Relaxed structures: SrCu7O12

One point defect at a time was put into SrCu7O12: O vacancy; Cu vacancy (4-fold site). The perfect cell has 40 atoms. Its lattice was held, and the atoms relaxed.

SrCu7O12 (Im-3), relaxed in r2SCAN+D3(BJ):
{"group": "Im-3", "cell": {"a": 7.232}, "sites": [["Cu", "6b", 0, 0, 0.5], ["Cu", "8c", 0.25, 0.25, 0.25], ["O", "24g", 0, 0.1762, 0.3151], ["Sr", "2a", 0, 0, 0]]}

A neutral O vacancy in SrCu7O12 (Im-3), 40-atom cell, relaxed in r2SCAN:
39
Lattice="0 0 -7.2568 0 7.2568 0 7.2568 0 0" pbc="T T T"
O 7.191 2.259 -6.012
O 7.23 4.963 -5.977
O 2.33 3.612 -5.91
O 4.882 3.559 -5.948
Cu 5.443 5.46 -5.45
Cu 1.803 1.814 -5.436
Cu 5.459 1.827 -5.394
Cu 1.803 5.429 -5.436
O 1.287 0.007 -4.968
O 5.995 0.057 -4.981
O 3.693 1.302 -4.953
O 3.643 5.899 -4.907
Cu 0.014 0.031 -3.628
O 1.364 2.372 -3.628
O 5.984 2.42 -3.628
Sr 3.642 3.628 -3.628
Cu 0.032 3.671 -3.628
O 1.371 4.924 -3.628
O 5.935 4.946 -3.628
Cu 3.67 7.23 -3.628
O 1.287 0.007 -2.288
O 5.995 0.057 -2.275
O 3.693 1.302 -2.304
O 3.643 5.899 -2.35
Cu 5.459 1.827 -1.863
Cu 1.803 1.814 -1.821
Cu 1.803 5.429 -1.821
Cu 5.443 5.46 -1.806
O 2.33 3.612 -1.347
O 4.882 3.559 -1.308
O 7.23 4.963 -1.28
O 7.191 2.259 -1.244
O 2.297 1.274 0
Cu 3.595 3.595 0
Cu 7.194 3.628 0
O 2.235 5.933 0
O 4.99 6.122 0
Sr 0.044 7.236 0
Cu 3.541 7.223 0

A neutral O vacancy in SrCu7O12 (Im-3), 40-atom cell, relaxed in PBEsol:
39
Lattice="0 0 -7.247 0 7.247 0 7.247 0 0" pbc="T T T"
O 7.184 2.243 -6.011
O 7.225 4.953 -5.97
O 2.335 3.61 -5.898
O 4.88 3.565 -5.936
Cu 1.797 1.812 -5.428
Cu 5.448 1.826 -5.382
Cu 1.802 5.423 -5.432
Cu 5.434 5.451 -5.446
O 1.277 0.005 -4.965
O 5.984 0.047 -4.979
O 3.678 1.297 -4.949
O 3.633 5.888 -4.898
Cu 0.007 0.019 -3.624
O 1.366 2.376 -3.624
O 5.971 2.416 -3.624
Sr 3.636 3.626 -3.624
Cu 0.032 3.668 -3.624
O 1.374 4.916 -3.624
O 5.926 4.94 -3.624
Cu 3.657 7.22 -3.624
O 1.277 0.005 -2.282
O 5.984 0.047 -2.268
O 3.678 1.297 -2.298
O 3.633 5.888 -2.349
Cu 5.448 1.826 -1.865
Cu 1.797 1.812 -1.819
Cu 1.802 5.423 -1.815
Cu 5.434 5.451 -1.801
O 2.335 3.61 -1.349
O 4.88 3.565 -1.311
O 7.225 4.953 -1.277
O 7.184 2.243 -1.236
O 2.298 1.279 0
Cu 3.595 3.596 0
Cu 7.187 3.619 0
O 2.232 5.934 0
O 4.993 6.125 0
Sr 0.047 7.222 0
Cu 3.549 7.225 0

A neutral O vacancy in SrCu7O12 (Im-3), 40-atom cell, relaxed in r2SCAN+D3(BJ):
39
Lattice="0 0 -7.2317 0 7.2317 0 7.2317 0 0" pbc="T T T"
O 7.168 2.249 -5.99
O 7.207 4.947 -5.955
O 4.868 3.548 -5.927
O 2.32 3.602 -5.889
Cu 1.796 1.808 -5.417
Cu 5.437 1.818 -5.382
Cu 1.797 5.411 -5.418
Cu 5.424 5.439 -5.433
O 1.283 0.006 -4.952
O 5.97 0.053 -4.967
O 3.675 1.298 -4.94
O 3.629 5.878 -4.892
Cu 0.011 0.03 -3.616
O 1.359 2.361 -3.616
O 5.96 2.406 -3.616
Sr 3.63 3.613 -3.616
Cu 0.03 3.656 -3.616
O 1.367 4.908 -3.616
O 5.912 4.928 -3.616
Cu 3.655 7.206 -3.616
O 1.283 0.006 -2.28
O 5.97 0.053 -2.265
O 3.675 1.298 -2.292
O 3.629 5.878 -2.34
Cu 1.796 1.808 -1.814
Cu 5.437 1.818 -1.85
Cu 1.797 5.411 -1.814
Cu 5.424 5.439 -1.799
O 4.868 3.548 -1.304
O 2.32 3.602 -1.343
O 7.207 4.947 -1.277
O 7.168 2.249 -1.242
O 2.29 1.277 0
Cu 3.583 3.586 0
Cu 7.173 3.615 0
O 2.232 5.916 0
O 4.977 6.098 0
Sr 0.044 7.212 0
Cu 3.538 7.207 0

A neutral Cu vacancy (4-fold site) in SrCu7O12 (Im-3), 40-atom cell, relaxed in r2SCAN:
{"group": "Pmmm", "cell": {"a": 7.257, "b": 7.257, "c": 7.257}, "sites": [["Cu", "8A", 0.251, 0.2445, 0.2486], ["Cu", "1c", 0, 0, 0.5], ["Cu", "1d", 0.5, 0, 0.5], ["Cu", "1e", 0, 0.5, 0], ["Cu", "1f", 0.5, 0.5, 0], ["Cu", "1g", 0, 0.5, 0.5], ["O", "4u", 0, 0.177, 0.3169], ["O", "4v", 0.5, 0.325, 0.1876], ["O", "4w", 0.3017, 0, 0.1727], ["O", "4x", 0.186, 0.5, 0.3233], ["O", "4y", 0.1765, 0.3155, 0], ["O", "4z", 0.3243, 0.1823, 0.5], ["Sr", "1a", 0, 0, 0], ["Sr", "1h", 0.5, 0.5, 0.5]]}

A neutral Cu vacancy (4-fold site) in SrCu7O12 (Im-3), 40-atom cell, relaxed in PBEsol:
{"group": "Pmmm", "cell": {"a": 7.247, "b": 7.247, "c": 7.247}, "sites": [["Cu", "8A", 0.2514, 0.244, 0.2478], ["Cu", "1c", 0, 0, 0.5], ["Cu", "1d", 0.5, 0, 0.5], ["Cu", "1e", 0, 0.5, 0], ["Cu", "1f", 0.5, 0.5, 0], ["Cu", "1g", 0, 0.5, 0.5], ["O", "4u", 0, 0.1768, 0.3167], ["O", "4v", 0.5, 0.3265, 0.1886], ["O", "4w", 0.3026, 0, 0.1676], ["O", "4x", 0.1862, 0.5, 0.3235], ["O", "4y", 0.1764, 0.3155, 0], ["O", "4z", 0.3249, 0.1826, 0.5], ["Sr", "1a", 0, 0, 0], ["Sr", "1h", 0.5, 0.5, 0.5]]}

A neutral Cu vacancy (4-fold site) in SrCu7O12 (Im-3), 40-atom cell, relaxed in r2SCAN+D3(BJ):
{"group": "Pmmm", "cell": {"a": 7.232, "b": 7.232, "c": 7.232}, "sites": [["Cu", "8A", 0.2512, 0.2445, 0.2485], ["Cu", "1c", 0, 0, 0.5], ["Cu", "1d", 0.5, 0, 0.5], ["Cu", "1e", 0, 0.5, 0], ["Cu", "1f", 0.5, 0.5, 0], ["Cu", "1g", 0, 0.5, 0.5], ["O", "4u", 0, 0.1772, 0.3167], ["O", "4v", 0.5, 0.3247, 0.1876], ["O", "4w", 0.3029, 0, 0.1725], ["O", "4x", 0.1861, 0.5, 0.323], ["O", "4y", 0.1768, 0.3153, 0], ["O", "4z", 0.324, 0.1824, 0.5], ["Sr", "1a", 0, 0, 0], ["Sr", "1h", 0.5, 0.5, 0.5]]}
